Relaxed structures: Fe3Pt

Biaxial strain was applied to Fe3Pt in the (001) plane. Positive strain is tensile. The atoms and the rest of the lattice relaxed, so that the only stress is the imposed one.

Fe3Pt (Pm-3m), -2.4% biaxial strain in the (001) plane, spin-polarized, relaxed in PBEsol (GPAW):
{"group": "P4/mmm", "cell": {"a": 3.599, "c": 3.827}, "sites": [["Fe", "1b", 0, 0, 0.5], ["Fe", "2f", 0, 0.5, 0], ["Pt", "1d", 0.5, 0.5, 0.5]]}

Fe3Pt (Pm-3m), -1.2% biaxial strain in the (001) plane, spin-polarized, relaxed in PBEsol (GPAW):
{"group": "P4/mmm", "cell": {"a": 3.643, "c": 3.759}, "sites": [["Fe", "1b", 0, 0, 0.5], ["Fe", "2f", 0, 0.5, 0], ["Pt", "1d", 0.5, 0.5, 0.5]]}

Fe3Pt (Pm-3m), +1.2% biaxial strain in the (001) plane, spin-polarized, relaxed in PBEsol (GPAW):
{"group": "P4/mmm", "cell": {"a": 3.732, "c": 3.618}, "sites": [["Fe", "1b", 0, 0, 0.5], ["Fe", "2f", 0, 0.5, 0], ["Pt", "1d", 0.5, 0.5, 0.5]]}

Fe3Pt (Pm-3m), +2.4% biaxial strain in the (001) plane, spin-polarized, relaxed in PBEsol (GPAW):
{"group": "P4/mmm", "cell": {"a": 3.776, "c": 3.544}, "sites": [["Fe", "1b", 0, 0, 0.5], ["Fe", "2f", 0, 0.5, 0], ["Pt", "1d", 0.5, 0.5, 0.5]]}

Fe3Pt (Pm-3m), +2.4% biaxial strain in the (001) plane, other dimensions held, spin-polarized, relaxed in PBEsol (GPAW):
{"group": "P4/mmm", "cell": {"a": 3.776, "c": 3.687}, "sites": [["Fe", "1b", 0, 0, 0.5], ["Fe", "2f", 0, 0.5, 0], ["Pt", "1d", 0.5, 0.5, 0.5]]}
